Relaxed structures: Mn2CoAl

In Mn2CoAl, one Mn atom in 16 (next to 4 Co and 4 Mn) was replaced by Ge or W. All runs used one cell of 32 atoms, in which the atoms and the lattice relaxed.

Ge substituting for Mn (next to 4 Co and 4 Mn) in Mn2CoAl (F-43m), 1 in 16, spin-polarized, relaxed in r2SCAN:
{"group": "F-43m", "cell": {"a": 11.835}, "sites": [["Al", "4a", 0, 0, 0], ["Al", "4b", 0, 0, 0.5], ["Al", "24g", 0.0081, 0.25, 0.25], ["Co", "16e", 0.1251, 0.1251, 0.3749], ["Co", "16e", 0.1267, 0.1267, 0.8733], ["Ge", "4d", 0.25, 0.25, 0.75], ["Mn", "4c", 0.25, 0.25, 0.25], ["Mn", "16e", 0.1217, 0.1217, 0.1217], ["Mn", "16e", 0.1313, 0.1313, 0.6313], ["Mn", "24f", 0, 0, 0.2567]]}

Ge substituting for Mn (next to 4 Co and 4 Mn) in Mn2CoAl (F-43m), 1 in 16, spin-polarized, relaxed in PBEsol (doubtful):
{"group": "F-43m", "cell": {"a": 11.302}, "sites": [["Al", "4a", 0, 0, 0], ["Al", "4b", 0, 0, 0.5], ["Al", "24g", 0.0029, 0.25, 0.25], ["Co", "16e", 0.1249, 0.1249, 0.3751], ["Co", "16e", 0.1265, 0.1265, 0.8735], ["Ge", "4d", 0.25, 0.25, 0.75], ["Mn", "4c", 0.25, 0.25, 0.25], ["Mn", "16e", 0.1236, 0.1236, 0.6236], ["Mn", "16e", 0.1249, 0.1249, 0.1249], ["Mn", "24f", 0, 0, 0.2499]]}

Ge substituting for Mn (next to 4 Co and 4 Mn) in Mn2CoAl (F-43m), 1 in 16, spin-polarized, relaxed in r2SCAN+rVV10:
{"group": "F-43m", "cell": {"a": 11.797}, "sites": [["Al", "4a", 0, 0, 0], ["Al", "4b", 0, 0, 0.5], ["Al", "24g", 0.0081, 0.25, 0.25], ["Co", "16e", 0.1249, 0.1249, 0.3751], ["Co", "16e", 0.1266, 0.1266, 0.8734], ["Ge", "4d", 0.25, 0.25, 0.75], ["Mn", "4c", 0.25, 0.25, 0.25], ["Mn", "16e", 0.1216, 0.1216, 0.1216], ["Mn", "16e", 0.1312, 0.1312, 0.6312], ["Mn", "24f", 0, 0, 0.2565]]}

W substituting for Mn (next to 4 Co and 4 Mn) in Mn2CoAl (F-43m), 1 in 16, spin-polarized, relaxed in r2SCAN:
{"group": "F-43m", "cell": {"a": 11.888}, "sites": [["Al", "4a", 0, 0, 0], ["Al", "4b", 0, 0, 0.5], ["Al", "24g", 0.0022, 0.25, 0.25], ["Co", "16e", 0.1248, 0.1248, 0.3752], ["Co", "16e", 0.1283, 0.1283, 0.8717], ["Mn", "4c", 0.25, 0.25, 0.25], ["Mn", "16e", 0.1245, 0.1245, 0.6245], ["Mn", "16e", 0.1253, 0.1253, 0.1253], ["Mn", "24f", 0, 0, 0.2497], ["W", "4d", 0.25, 0.25, 0.75]]}

W substituting for Mn (next to 4 Co and 4 Mn) in Mn2CoAl (F-43m), 1 in 16, spin-polarized, relaxed in PBEsol (doubtful):
{"group": "F-43m", "cell": {"a": 11.334}, "sites": [["Al", "4a", 0, 0, 0], ["Al", "4b", 0, 0, 0.5], ["Al", "24g", 0.0018, 0.25, 0.25], ["Co", "16e", 0.1246, 0.1246, 0.8754], ["Co", "16e", 0.125, 0.125, 0.375], ["Mn", "4c", 0.25, 0.25, 0.25], ["Mn", "16e", 0.123, 0.123, 0.623], ["Mn", "16e", 0.1244, 0.1244, 0.1244], ["Mn", "24f", 0, 0, 0.2505], ["W", "4d", 0.25, 0.25, 0.75]]}

W substituting for Mn (next to 4 Co and 4 Mn) in Mn2CoAl (F-43m), 1 in 16, spin-polarized, relaxed in r2SCAN+rVV10:
{"group": "F-43m", "cell": {"a": 11.857}, "sites": [["Al", "4a", 0, 0, 0], ["Al", "4b", 0, 0, 0.5], ["Al", "24g", 0.0019, 0.25, 0.25], ["Co", "16e", 0.1248, 0.1248, 0.3752], ["Co", "16e", 0.1281, 0.1281, 0.8719], ["Mn", "4c", 0.25, 0.25, 0.25], ["Mn", "16e", 0.1242, 0.1242, 0.6242], ["Mn", "16e", 0.1257, 0.1257, 0.1257], ["Mn", "24f", 0, 0, 0.2492], ["W", "4d", 0.25, 0.25, 0.75]]}
